Relaxed structures: Cd6STe5

One point defect at a time was put into Cd6STe5: Cd vacancy (next to 4 Te); Te vacancy (site 1 of 3); S-on-Te antisite (site 1 of 3). The perfect cell has 24 atoms. Its lattice was held, and the atoms relaxed.

A neutral Cd vacancy (next to 4 Te) in Cd6STe5 (C222), 24-atom cell, spin-polarized, relaxed in r2SCAN:
23
Lattice="6.449 0 -6.4458 -6.449 0 -6.4458 -3.2245 9.6427 0" pbc="T T T"
S 0 0 -12.861
Cd -1.458 1.532 -11.343
Cd -1.766 8.11 -11.343
Te -0.176 3.284 -9.533
Te -3.049 6.359 -9.533
Cd 1.437 1.552 -7.997
Cd -4.662 8.09 -7.997
Cd -4.895 1.48 -7.893
Cd 1.67 8.163 -7.893
S 0 0 -6.466
Te -3.169 3.255 -6.532
Te -0.056 6.387 -6.532
Te 3.219 3.173 -6.443
Te -6.443 6.47 -6.443
Cd -1.542 1.515 -5.017
Cd -1.682 8.127 -5.017
Cd -4.873 4.717 -4.78
Cd 1.648 4.925 -4.78
Te -3.243 0.034 -3.231
Te 0.029 3.118 -3.245
Te -3.254 6.525 -3.245
Te 0.019 9.609 -3.231
Cd -1.612 4.821 -1.676

A neutral Cd vacancy (next to 4 Te) in Cd6STe5 (C222), 24-atom cell, spin-polarized, relaxed in PBEsol (doubtful: it relaxed to a cell whose proportions differ from the given one's by over 8%):
23
Lattice="6.3871 0 -6.3824 -6.3865 0 -6.3818 -3.1934 9.5357 0.0001" pbc="T T T"
S 0.001 0 -12.72
Cd -1.438 1.525 -11.213
Cd -1.755 8.01 -11.213
Te -0.208 3.291 -9.405
Te -2.984 6.245 -9.405
Cd 1.413 1.546 -7.929
Cd -4.606 7.99 -7.928
Cd -4.839 1.466 -7.803
Cd 1.646 8.069 -7.804
Te -3.106 3.262 -6.513
Te -0.087 6.274 -6.513
S 0 0 -6.406
Te 3.184 3.142 -6.371
Te -6.377 6.394 -6.371
Cd -1.539 1.51 -4.982
Cd -1.654 8.026 -4.982
Cd -4.821 4.638 -4.736
Cd 1.627 4.897 -4.736
Te -3.21 0.042 -3.197
Te 0.033 3.086 -3.216
Te -3.227 6.45 -3.216
Te 0.017 9.494 -3.197
Cd -1.597 4.768 -1.657

A neutral Te vacancy (site 1 of 3) in Cd6STe5 (C222), 24-atom cell, relaxed in r2SCAN:
23
Lattice="6.4491 0 -6.4459 -6.449 0 -6.4458 -3.2245 9.6427 0" pbc="T T T"
S -0.023 0.053 -12.868
Cd -1.489 1.491 -11.179
Cd -2.011 8.46 -11.067
Te 0.26 3.32 -9.937
Te -3.229 6.457 -9.617
Te -6.269 9.457 -9.416
Cd -1.489 4.67 -8.234
Cd 1.429 1.497 -8.039
Cd -4.779 1.454 -7.868
Cd 1.717 8.121 -7.87
Cd -4.841 7.633 -7.403
Te -0.067 6.476 -6.459
S -3.168 9.595 -6.463
Te 3.153 3.059 -6.352
Te -3.174 3.28 -6.432
Cd -4.9 5.577 -5.494
Cd -1.441 1.495 -5.07
Cd 1.567 4.893 -4.817
Cd -1.61 8.277 -4.848
Te -3.139 0.023 -3.249
Te 0.084 3.054 -3.213
Te -3.23 6.547 -3.228
Cd -2.045 4.364 -2.022

A neutral Te vacancy (site 1 of 3) in Cd6STe5 (C222), 24-atom cell, relaxed in PBEsol:
23
Lattice="6.3871 0 -6.3824 -6.3865 0 -6.3818 -3.1934 9.5357 0.0001" pbc="T T T"
S -0.018 0.052 -12.745
Cd -1.465 1.47 -11.068
Cd -1.986 8.363 -10.953
Te 0.276 3.299 -9.859
Te -3.211 6.392 -9.501
Te -6.199 9.34 -9.322
Cd -1.474 4.613 -8.163
Cd 1.424 1.487 -7.965
Cd -4.729 1.433 -7.798
Cd 1.702 8.027 -7.788
Cd -4.794 7.56 -7.323
Te -3.152 3.252 -6.369
Te -0.073 6.397 -6.398
S -3.139 9.49 -6.405
Te 3.119 3.022 -6.276
Cd -4.866 5.503 -5.434
Cd -1.429 1.484 -5.023
Cd 1.551 4.842 -4.763
Cd -1.599 8.18 -4.801
Te -3.1 0.028 -3.213
Te 0.084 3.016 -3.183
Te -3.214 6.469 -3.209
Cd -2.022 4.319 -1.991

A neutral S-on-Te antisite (site 1 of 3) in Cd6STe5 (C222), 24-atom cell, relaxed in r2SCAN:
24
Lattice="6.4491 0 -6.4459 -6.449 0 -6.4458 -3.2245 9.6427 0" pbc="T T T"
Cd -1.588 8.021 -11.489
Cd -1.483 1.42 -11.381
Te 0.013 3.167 -9.721
Te -3.229 6.534 -9.67
Te -6.448 9.603 -9.633
Cd -1.617 4.818 -8.116
Cd 1.506 1.475 -7.98
Cd -4.931 1.479 -7.931
Cd 1.721 8.156 -7.94
Cd -4.852 8.043 -7.84
S -0.056 0.005 -6.455
Te 3.272 3.156 -6.456
Te -3.271 3.235 -6.437
S -6.45 6.486 -6.45
Te 0 6.465 -6.439
S -9.618 9.58 -6.436
Cd -1.733 8.181 -4.961
Cd -1.543 1.534 -4.933
Cd -4.959 4.979 -4.906
Cd 1.635 4.793 -4.789
Te -6.451 9.6 -3.259
Te -0.012 3.167 -3.172
Te -3.22 6.501 -3.223
Cd -1.502 4.955 -1.529

A neutral S-on-Te antisite (site 1 of 3) in Cd6STe5 (C222), 24-atom cell, relaxed in PBEsol (doubtful: it relaxed to a cell whose proportions differ from the given one's by over 8%):
24
Lattice="6.3871 0 -6.3824 -6.3865 0 -6.3818 -3.1934 9.5357 0.0001" pbc="T T T"
Cd -1.569 7.932 -11.373
Cd -1.468 1.405 -11.271
Te 0.015 3.131 -9.626
Te -3.198 6.465 -9.574
Te -6.386 9.496 -9.543
Cd -1.602 4.763 -8.039
Cd -4.881 1.461 -7.854
Cd 1.491 1.46 -7.899
Cd 1.706 8.063 -7.858
Cd -4.807 7.955 -7.764
S -0.059 0.007 -6.392
Te 3.241 3.124 -6.393
Te -3.239 3.2 -6.373
S -6.387 6.414 -6.386
Te -0.001 6.389 -6.375
S -9.523 9.473 -6.371
Cd -1.53 1.517 -4.882
Cd -4.91 4.925 -4.858
Cd -1.718 8.09 -4.916
Cd 1.619 4.739 -4.74
Te -3.188 6.428 -3.192
Te -6.388 9.492 -3.22
Te -0.012 3.131 -3.139
Cd -1.487 4.902 -1.514
